Computed properties of LaPrCl6 (P-6)

LaPrCl6 was built from LaCeCl6 (P-6; itself made from CeCl3 by substitution) by replacing Ce by Pr.

VASP relaxed the cell in PBEsol, with PBE PAW potentials (Cl, La, Pr), a 500 eV cutoff, Gaussian smearing of 0.1 eV. A copy was also relaxed with the machine-learned potential SevenNet-0.

Computing times, on virtual CPUs of a shared Intel Xeon server
Method | k-points | One run
PBEsol (VASP) | 6×6×9 | 3.4 min on 6 CPUs
SevenNet-0 | n/a | under 1 s on 1 CPU
One run is the wall time to compute the 8-atom cell from scratch, at fixed geometry with those k-points, plus any analysis of its bands, orbitals and charges, which differs between methods.

PBEsol: Without U the 4f levels lie too near the Fermi level. The spins were started parallel, and another order may lie lower.

data_LaPrCl6
_symmetry_space_group_name_H-M 'P-6'
_symmetry_Int_Tables_number 174
_cell_length_a 7.404
_cell_length_b 7.404
_cell_length_c 4.251
_cell_angle_alpha 90
_cell_angle_beta 90
_cell_angle_gamma 120
loop_
_atom_site_label
_atom_site_fract_x
_atom_site_fract_y
_atom_site_fract_z
Cl1 0.386 0.3029 0
Cl2 0.0894 0.3915 0.5
La1 0.6667 0.3333 0.5
Pr1 0.3333 0.6667 0

At 0 K, SevenNet-0 finds no imaginary vibration in a supercell of 16 atoms.

Property | PBEsol | SevenNet-0
Band gap (eV) | 0.18 | n/a
Formation energy (eV/atom) | −2.414 | −2.459
Spin moment per atom (μB) | 0.25 | n/a
Volume per atom (Å³) | 25.23 | 27.00
Bulk modulus (GPa) | n/a | 30

The PBEsol gap is so narrow that the bands may be crossed or inverted.